CaAuZn2 (Cmcm)

The starting structure is a calculated one from the Alexandria database (agm002260551).

Method
Structure relaxed by r2SCAN in our DFT code. Relaxed separately: PBEsol (our DFT code) and the machine-learned potential PET-MAD-S 1.6.

Computing times, on virtual CPUs of a shared AMD EPYC server
Method | k-points | One run
r2SCAN (our DFT code) | 9×9×5 | 97 s on 1 CPU
r2SCAN (VASP) | 9×9×5 | not given
PBEsol (our DFT code) | 9×9×5 | 55 s on 1 CPU
r2SCAN+SOC (our DFT code) | 9×9×5 | 2.3 min on 2 CPUs
HSE06 (our DFT code) | 9×9×5 | 2.6 min on 8 CPUs
HSEsol (our DFT code) | 9×9×5 | 2.5 min on 8 CPUs
PET-MAD-S 1.6 | n/a | under 1 s on 1 CPU
One run is the wall time to compute the 8-atom cell from scratch, at fixed geometry with those k-points, plus any analysis of its bands, orbitals and charges, which differs between methods.

The density of states is a broadened average over interpolated bands, and can be 20% or more from the value at the Fermi level itself.

Structure
The crystal is orthorhombic (Cmcm). Its primitive cell in fractional coordinates:
a, b, c = 5.487, 5.487, 6.869 Å; α, β, γ = 90°, 90°, 131.41°
Ca 0.9157 0.0843 0.25
Ca 0.0843 0.9157 0.75
Zn 0.6259 0.3741 0.062
Zn 0.3741 0.6259 0.938
Zn 0.3741 0.6259 0.562
Zn 0.6259 0.3741 0.438
Au 0.2099 0.7901 0.25
Au 0.7901 0.2099 0.75

Stability
At 0 K, PBEsol finds no imaginary vibration at the zone centre.

Properties
Property | Method and value
Formation energy (eV/atom) | r2SCAN gives −0.487, PBEsol gives −0.454, PET-MAD-S 1.6 gives −0.498
Volume per atom (Å³) | r2SCAN gives 19.39, PBEsol gives 18.93, PET-MAD-S 1.6 gives 19.47
Bulk modulus (GPa) | PBEsol gives 73, PET-MAD-S 1.6 gives 65
Density of states at E_F (states/eV per atom) | r2SCAN gives 0.52, PBEsol gives 0.55
Shear modulus (GPa) | PBEsol gives 24, PET-MAD-S 1.6 gives 24
Debye temperature from elasticity (K) | PBEsol gives 216, PET-MAD-S 1.6 gives 216
Highest phonon at Γ (cm⁻¹) | PBEsol gives 213, PET-MAD-S 1.6 gives 209

It has no band gap in r2SCAN. It has none in HSE06 or HSEsol either.